Computed properties of Zn6LaSc (P4/mmm)

This crystal was modelled from Mg6LaSc (P4/mmm) by replacing Mg by Zn.

Structure relaxed by r2SCAN in the program VASP. Relaxed separately: PBEsol (VASP) and the machine-learned potential PET-OMAD-S.

Computing times, on virtual CPUs of a shared Intel Xeon server
Method | k-points | One run
r2SCAN (VASP) | 8×8×6 | not given
r2SCAN (GPAW) | 8×8×6 | 6.5 min on 8 CPUs
PBEsol (VASP) | 8×8×6 | not given
TM (VASP) | 8×8×6 | not given
PET-OMAD-S | n/a | under 1 s on 1 CPU
One run is the wall time to compute the 8-atom cell from scratch, at fixed geometry with those k-points, plus any analysis of its bands, orbitals and charges, which differs between methods.

A machine-learned potential finds that this structure, once disturbed, distorts and gains at least 11 meV per atom. The density of states is a broadened average over interpolated bands, and can be 20% or more from the value at the Fermi level itself.

data_Zn6LaSc
_symmetry_space_group_name_H-M 'P4/mmm'
_symmetry_Int_Tables_number 123
_cell_length_a 4.651
_cell_length_b 4.651
_cell_length_c 6.645
_cell_angle_alpha 90
_cell_angle_beta 90
_cell_angle_gamma 90
loop_
_atom_site_label
_atom_site_fract_x
_atom_site_fract_y
_atom_site_fract_z
Zn1 0 0 0.5
Zn2 0.5 0.5 0
Zn3 0 0.5 0.2781
Sc1 0.5 0.5 0.5
La1 0 0 0

At 0 K, PET-OMAD-S finds it unstable, with imaginary vibration in a supercell of 64 atoms (down to 40i cm⁻¹).

Method | Formation energy (eV/atom) | Volume per atom (Å³) | Bulk modulus (GPa) | Density of states at E_F (states/eV per atom)
r2SCAN | −0.256 | 17.97 | n/a | 0.34
PBEsol | −0.242 | 17.51 | n/a | 0.37
PET-OMAD-S | −0.207 | 17.55 | 71 | n/a

It has no band gap in r2SCAN.